NaSi3Ge3 (Cmc21)

NaSi3Ge3 was modelled from NaSi6 (Cmcm) by replacing 50% of the Si by Ge in an ordered pattern.

We optimised the atoms and lattice with plane-wave PBEsol, keeping the symmetry. For comparison we relaxed it with the hybrid HSE06 and the machine-learned potential MACE-MPA-0.

Computing times, on virtual CPUs of a shared AMD EPYC server
Method | k-points | One run
PBEsol | 9×9×3 | 2 min on 1 CPU
r2SCAN | 9×9×3 | 1.8 min on 1 CPU
HSE03 | 9×9×3 | 80 s on 12 CPUs
HSE06 | 9×9×3 | 1.7 min on 12 CPUs
MACE-MPA-0 | n/a | under 1 s on 1 CPU
One run is the wall time to compute the 14-atom cell from scratch, at fixed geometry with those k-points, plus any analysis of its bands, orbitals and charges, which differs between methods.

PBEsol: This metal's shear constants change too much with the k-mesh or smearing to give. HSE06 tends to make a metal's bands too wide and its moments too large, so a GGA is often nearer to measurement. The density of states is a broadened average over interpolated bands, and can be 20% or more from the value at the Fermi level itself. A review of the runs doubts the bulk modulus from PBEsol and r2SCAN, as the k-mesh, or the interpolation on it, may be too coarse.

Orthorhombic, Cmc21 (No. 36), with a = 4.233 Å, b = 10.766 Å, c = 12.396 Å
Na 4a (0, 0.2171, 0.7483)
Ge 4a (0, 0.0660, 0.3481), 4a (0, 0.2514, 0.0473), 4a (0, 0.4748, 0.0969)
Si 4a (0, 0.0639, 0.1539), 4a (0, 0.2590, 0.4502), 4a (0, 0.4724, 0.4052)

At 0 K, PBEsol finds no imaginary vibration at the zone centre.

Property | PBEsol | HSE06 | MACE-MPA-0
Formation energy (eV/atom) | 0.018 | 0.072 | 0.014
Volume per atom (Å³) | 20.18 | 20.32 | 20.74
Bulk modulus (GPa) | 52 | n/a | 58
Density of states within 0.4 eV of E_F (states/eV per atom) | 0.25 | 0.21 | n/a

It has no band gap in PBEsol. It has none in HSE03 or HSE06 either. The tight-binding model GFN1-xTB has no result, as it failed a test of convergence.